Tetragonal MgTi2Mo from first principles

The starting structure is a calculated one from the Alexandria database (agm001116537).

Method
Structure relaxed by PBEsol in a DFT program. Relaxed separately: the machine-learned potential PET-OMat-S.

Computing times, on virtual CPUs of a shared AMD EPYC server
Method | k-points | One run
PBEsol | 11×11×5 | 11 s on 1 CPU
r2SCAN | 11×11×5 | 22 s on 1 CPU
HSE06 | 9×9×4 | 36 s on 2 CPUs
PET-OMat-S | n/a | under 1 s on 1 CPU
PBEsol+DMFT (w2dynamics) | 16×16×8 | not given
One run is the wall time to compute the 4-atom cell from scratch, at fixed geometry with those k-points, plus any analysis of its bands, orbitals and charges, which differs between methods. DMFT's k-points and times are for primitive cells, which can have fewer atoms, and one run covers its bands and all the iterations of its loop.

The plasma energy is the unscreened one, from the bands' slopes on the Fermi surface, which was sampled on a fine grid of its own, and not on the k-mesh. It is not the plasmon's energy, which is shifted by transitions between bands. Among metals that have been measured, Drude fits to optical data mostly come within 10% of such values for simple and noble metals. They are up to about 40% lower for transition metals and their compounds, and lower still for strongly correlated ones. The mean over directions is a root mean square. The resistivity is only the part that phonons cause in a perfect, ordered crystal, by the Boltzmann equation with harmonic phonons and no thermal expansion. In tests, half of 74 compounds measured 1.1 to 2 times r2SCAN's value, or 1.2 to 2.1 times PBEsol's, in part from their defects. A quarter measured more, carbides often several times as much, and a few about a third less than was computed. With a mean free path under about 3 nm a real metal's resistivity begins to saturate. That is left out, and may be why PBEsol puts titanium's and vanadium's about 25% high. The mean over directions is the inverse of the mean conductivity, and is near a polycrystal's value.

Structure
data_MgTi2Mo
_symmetry_space_group_name_H-M 'P4/mmm'
_symmetry_Int_Tables_number 123
_cell_length_a 3.214
_cell_length_b 3.214
_cell_length_c 6.691
_cell_angle_alpha 90
_cell_angle_beta 90
_cell_angle_gamma 90
loop_
_atom_site_label
_atom_site_fract_x
_atom_site_fract_y
_atom_site_fract_z
Mg1 0 0 0
Ti1 0.5 0.5 0.2913
Mo1 0 0 0.5

Properties
Property | Method and value
Formation energy (eV/atom) | PBEsol gives −0.020, PET-OMat-S gives −0.035
Volume per atom (Å³) | PBEsol gives 17.28, PET-OMat-S gives 17.97
Resistivity from phonons at 300 K (mean over directions), in μΩ cm | PBEsol gives 53.2
Drude plasma energy (mean over directions), in eV | PBEsol gives 3.52

It has no band gap in PBEsol, and the states at the Fermi level are mainly Ti d. It has none in HSE06 either. Dynamical mean-field theory (PBEsol+DMFT in w2dynamics; U = 3.2 eV and J = 0.53 eV on Mo d; U = 3.7 eV and J = 0.57 eV on Ti d) describes the paramagnet at 600 K. Such results depend on U and J. The paramagnet is a Fermi liquid. It has a mass enhancement of 1.2 and no large unscreened d moment.

Stability
At 0 K, PBEsol finds no imaginary vibration in a supercell of 128 atoms, though r2SCAN in a DFT program finds an imaginary vibration in a supercell of 128 atoms, which may only come from too few k-points.